Relaxed structures: BaRhPd2Ga4

Films of BaRhPd2Ga4 with (11-20) faces were cut to different thicknesses. Each has the bulk's composition, and bare surfaces. Indices refer to the conventional cell of the ordered crystal (R-3m). The in-plane lattice was held at the bulk's, and all atoms relaxed.

BaRhPd2Ga4 (R-3m), relaxed in PBEsol:
{"group": "R-3m", "cell": {"a": 4.244, "c": 28.97}, "sites": [["Ba", "3a", 0, 0, 0], ["Ga", "6c", 0, 0, 0.1351], ["Ga", "6c", 0, 0, 0.4102], ["Pd", "6c", 0, 0, 0.2265], ["Rh", "3b", 0, 0, 0.5]]}

The (11-20) surface of BaRhPd2Ga4 (R-3m), 4.2 Å film, relaxed in r2SCAN:
16
Lattice="10.1287 0.031 0 -1.8163 7.1573 0 0 0 15.1222" pbc="T T F"
Ba -0.908 3.579 6.35
Ga 5.388 2.511 6.382
Ga 2.924 4.677 6.382
Pd 2.834 2.048 6.504
Pd 5.479 5.14 6.504
Ga 7.524 0.47 6.562
Ga 0.788 6.718 6.562
Rh 5.064 0.015 6.709
Rh 4.156 3.594 8.413
Pd 6.387 1.561 8.619
Ga 1.697 3.139 8.56
Ga 6.616 4.049 8.56
Pd 1.925 5.627 8.619
Ga 3.832 1.098 8.741
Ga 4.48 6.09 8.741
Ba 0 0 8.772

The (11-20) surface of BaRhPd2Ga4 (R-3m), 4.2 Å film, relaxed in PBEsol:
16
Lattice="9.9628 0.0001 0 -1.8083 7.1257 0 0 0 15.1222" pbc="T T F"
Ga 5.288 2.502 6.374
Ba -0.904 3.563 6.388
Ga 2.866 4.624 6.374
Ga 7.429 0.461 6.532
Pd 2.759 2.015 6.534
Pd 5.396 5.111 6.534
Ga 0.726 6.664 6.532
Rh 4.981 0 6.687
Rh 4.077 3.563 8.435
Pd 6.3 1.548 8.588
Ga 1.63 3.102 8.591
Ga 6.525 4.024 8.591
Pd 1.854 5.578 8.588
Ba 0 0 8.734
Ga 3.77 1.061 8.748
Ga 4.384 6.065 8.748

The (11-20) surface of BaRhPd2Ga4 (R-3m), 6.4 Å film, relaxed in r2SCAN:
24
Lattice="10.1287 0.031 0 -1.8163 7.1573 0 0 0 17.2445" pbc="T T F"
Ga 7.489 0.478 6.343
Ba -0.908 3.579 6.303
Ga 0.823 6.711 6.343
Ga 5.441 2.568 6.531
Ga 2.871 4.621 6.531
Rh 5.064 0.015 6.618
Pd 2.88 2.042 6.65
Pd 5.432 5.146 6.65
Ba 0 0 8.622
Ga 4.029 1.006 8.622
Pd 6.839 1.596 8.622
Ga 1.541 3.013 8.622
Rh 4.156 3.594 8.622
Ga 6.772 4.176 8.622
Pd 1.473 5.592 8.622
Ga 4.283 6.182 8.622
Rh 5.064 0.015 10.627
Pd 2.88 2.042 10.594
Pd 5.432 5.146 10.594
Ga 5.441 2.568 10.713
Ga 2.871 4.621 10.713
Ga 7.489 0.478 10.902
Ba -0.908 3.579 10.941
Ga 0.823 6.711 10.902

The (11-20) surface of BaRhPd2Ga4 (R-3m), 6.4 Å film, relaxed in PBEsol:
24
Lattice="9.9628 0.0001 0 -1.8083 7.1257 0 0 0 17.2445" pbc="T T F"
Ba -0.904 3.563 6.331
Ga 7.407 0.463 6.352
Ga 0.747 6.663 6.352
Ga 5.346 2.546 6.511
Ga 2.809 4.579 6.511
Rh 4.981 0 6.619
Pd 2.804 2.017 6.649
Pd 5.35 5.109 6.649
Ba 0 0 8.622
Ga 3.933 0.983 8.622
Pd 6.683 1.578 8.622
Ga 1.484 2.983 8.622
Rh 4.077 3.563 8.622
Ga 6.67 4.143 8.622
Pd 1.472 5.548 8.622
Ga 4.222 6.143 8.622
Rh 4.981 0 10.626
Pd 2.804 2.017 10.595
Pd 5.35 5.109 10.595
Ga 5.346 2.546 10.733
Ga 2.809 4.579 10.733
Ga 7.407 0.463 10.892
Ba -0.904 3.563 10.914
Ga 0.747 6.663 10.892

The (11-20) surface of BaRhPd2Ga4 (R-3m), 8.5 Å film, relaxed in r2SCAN:
32
Lattice="10.1287 0.031 0 -1.8163 7.1573 0 0 0 19.3667" pbc="T T F"
Ba -0.908 3.579 6.154
Ga 7.44 0.527 6.286
Ga 0.873 6.662 6.286
Ga 5.462 2.548 6.517
Ga 2.851 4.641 6.517
Pd 2.951 2.023 6.576
Pd 5.362 5.165 6.576
Rh 5.064 0.015 6.692
Ga 1.548 3.042 8.443
Ga 6.765 4.146 8.443
Ba 0 0 8.482
Rh 4.156 3.594 8.648
Ga 3.921 0.999 8.69
Ga 4.392 6.189 8.69
Pd 6.627 1.589 8.75
Pd 1.685 5.599 8.75
Pd 2.593 2.021 10.616
Pd 5.719 5.168 10.616
Rh 5.064 0.015 10.719
Ga 5.3 2.61 10.677
Ga 3.013 4.578 10.677
Ga 7.673 0.568 10.923
Ba -0.908 3.579 10.885
Ga 0.64 6.621 10.923
Rh 4.156 3.594 12.675
Ga 3.759 1.062 12.85
Pd 6.27 1.587 12.791
Pd 2.042 5.602 12.791
Ga 4.553 6.126 12.85
Ga 1.781 3.083 13.08
Ga 6.531 4.105 13.08
Ba 0 0 13.213

The (11-20) surface of BaRhPd2Ga4 (R-3m), 8.5 Å film, relaxed in PBEsol:
32
Lattice="9.9628 0.0001 0 -1.8083 7.1257 0 0 0 19.3667" pbc="T T F"
Ba -0.904 3.563 6.215
Ga 7.359 0.506 6.31
Ga 0.795 6.62 6.31
Ga 5.364 2.531 6.505
Ga 2.791 4.595 6.505
Pd 2.867 1.999 6.592
Pd 5.288 5.126 6.592
Rh 4.981 0 6.692
Ba 0 0 8.495
Ga 1.488 3.003 8.474
Ga 6.667 4.123 8.474
Ga 3.832 0.978 8.688
Pd 6.51 1.572 8.732
Rh 4.077 3.563 8.656
Pd 1.644 5.554 8.732
Ga 4.323 6.148 8.688
Pd 2.549 1.991 10.634
Pd 5.606 5.134 10.634
Rh 4.981 0 10.711
Ga 5.227 2.585 10.679
Ga 2.927 4.541 10.679
Ga 7.571 0.56 10.893
Ba -0.904 3.563 10.872
Ga 0.583 6.565 10.893
Rh 4.077 3.563 12.675
Pd 6.192 1.564 12.775
Pd 1.963 5.562 12.775
Ga 3.695 1.032 12.862
Ga 4.46 6.094 12.862
Ga 1.699 3.057 13.057
Ga 6.455 4.069 13.057
Ba 0 0 13.151

The (11-20) surface of BaRhPd2Ga4 (R-3m), 10.6 Å film, relaxed in r2SCAN:
40
Lattice="10.1287 0.031 0 -1.8163 7.1573 0 0 0 21.489" pbc="T T F"
Ba -0.908 3.579 6.163
Ga 7.438 0.542 6.261
Ga 0.874 6.646 6.261
Ga 5.412 2.567 6.501
Ga 2.9 4.621 6.501
Pd 2.941 2.015 6.571
Pd 5.372 5.173 6.571
Rh 5.064 0.015 6.71
Ba 0 0 8.368
Ga 1.589 3.012 8.475
Ga 6.724 4.176 8.475
Ga 3.88 1.014 8.699
Pd 6.55 1.623 8.716
Rh 4.156 3.594 8.715
Pd 1.762 5.565 8.716
Ga 4.432 6.174 8.699
Rh 5.064 0.015 10.744
Ga 7.695 0.554 10.744
Pd 2.638 2.02 10.744
Ga 5.344 2.613 10.744
Ba -0.908 3.579 10.744
Ga 2.968 4.575 10.744
Pd 5.675 5.168 10.744
Ga 0.617 6.634 10.744
Ga 3.88 1.014 12.79
Pd 6.55 1.623 12.773
Rh 4.156 3.594 12.774
Pd 1.762 5.565 12.773
Ga 4.432 6.174 12.79
Ga 1.589 3.012 13.014
Ga 6.724 4.176 13.014
Ba 0 0 13.121
Rh 5.064 0.015 14.779
Pd 2.941 2.015 14.918
Pd 5.372 5.173 14.918
Ga 5.412 2.567 14.988
Ga 2.9 4.621 14.988
Ga 7.438 0.542 15.228
Ga 0.874 6.646 15.228
Ba -0.908 3.579 15.326

The (11-20) surface of BaRhPd2Ga4 (R-3m), 10.6 Å film, relaxed in PBEsol:
40
Lattice="9.9628 0.0001 0 -1.8083 7.1257 0 0 0 21.489" pbc="T T F"
Ba -0.904 3.563 6.244
Ga 7.362 0.517 6.302
Ga 0.792 6.608 6.302
Ga 5.313 2.548 6.492
Ga 2.841 4.578 6.492
Pd 2.852 1.995 6.594
Pd 5.303 5.131 6.594
Rh 4.981 0 6.706
Ba 0 0 8.405
Ga 1.526 2.974 8.514
Ga 6.629 4.152 8.514
Ga 3.807 0.991 8.696
Pd 6.454 1.6 8.7
Rh 4.077 3.563 8.729
Pd 1.701 5.526 8.7
Ga 4.348 6.135 8.696
Rh 4.981 0 10.744
Ga 7.596 0.561 10.744
Pd 2.607 1.979 10.744
Ga 5.29 2.59 10.744
Ba -0.904 3.563 10.744
Ga 2.865 4.536 10.744
Pd 5.548 5.147 10.744
Ga 0.559 6.565 10.744
Ga 3.807 0.991 12.793
Pd 6.454 1.6 12.789
Rh 4.077 3.563 12.76
Pd 1.701 5.526 12.789
Ga 4.348 6.135 12.793
Ga 1.526 2.974 12.975
Ga 6.629 4.152 12.975
Ba 0 0 13.084
Rh 4.981 0 14.783
Pd 2.852 1.995 14.895
Pd 5.303 5.131 14.895
Ga 5.313 2.548 14.997
Ga 2.841 4.578 14.997
Ga 7.362 0.517 15.187
Ba -0.904 3.563 15.245
Ga 0.792 6.608 15.187
